Computed properties of Cu2CdSiSe2Te2 (C2)

This crystal was modelled from Cu2CdSiS2Te2 (C2) by replacing S by Se.

Our DFT code relaxed the cell in HSE06, with our DFT code's soft PAW datasets, plane waves to 420 eV, Gaussian smearing of 0.02 eV, and energies, forces and stresses corrected to twice the k-points along each axis by r2SCAN's change. A copy was also relaxed with r2SCAN (our DFT code) and the machine-learned potential MACE-MPA-0.

Computing times, on virtual CPUs of a shared AMD EPYC server
Method | k-points | One run
HSE06 (our DFT code) | 4×4×4 | 2.6 min on 2 CPUs
r2SCAN (our DFT code) | 5×5×5 | 2.3 min on 1 CPU
MS2 (GPAW) | 5×5×5 | not given
HLE17 (VASP) | 5×5×5 | not given
HISS (our DFT code) | 3×3×3 | 2.3 min on 1 CPU
MACE-MPA-0 | n/a | under 1 s on 1 CPU
One run is the wall time to compute the 8-atom cell from scratch, at fixed geometry with those k-points, plus any analysis of its bands, orbitals and charges, which differs between methods. Semilocal runs correct the energies, forces and stresses of HSE06 (our DFT code) and HISS (our DFT code) for a coarse k-mesh, and a single run's time leaves them out.

Spin-orbit coupling is left out of the properties listed below, though the crystal holds Te.

Property | HSE06 | r2SCAN | MACE-MPA-0
Band gap (eV) | 1.36 | 0.70 | n/a
Formation energy (eV/atom) | −0.410 | −0.340 | −0.288
Volume per atom (Å³) | 25.40 | 25.10 | 26.05
Bulk modulus (GPa) | n/a | n/a | 49
Harmonic-mean electron mass (m_e) | n/a | 0.100 | n/a
Harmonic-mean hole mass (m_e) | n/a | 0.23 | n/a

In HSE06 the gap is direct. The hybrid HISS in our DFT code disagrees on the band gap, giving 1.84 eV. Rev-vdW-DF2 in the program Quantum ESPRESSO disagrees on the band gap, giving 0.29 eV.

At 0 K, HSE06 finds no imaginary vibration at the zone centre.

The crystal is monoclinic, C2 (No. 5), with a = 12.788 Å, b = 5.967 Å, c = 5.948 Å, β = 116.4°. Its sites are Si 2b (0, 0.028, 1/2); Se 4c (0.1265, 0.234, 0.400); Cu 4c (0.2500, 0.000, 0.276); Cd 2a (0, 0.493, 0); Te 4c (0.3648, 0.284, 0.141). Cd has 2 Se at 2.69 and 2 Te at 2.83 Å; Si has 2 Se at 2.31 and 2 Te at 2.52 Å; Cu has 2 Se at 2.45 and 2 Te at 2.59 to 2.60 Å.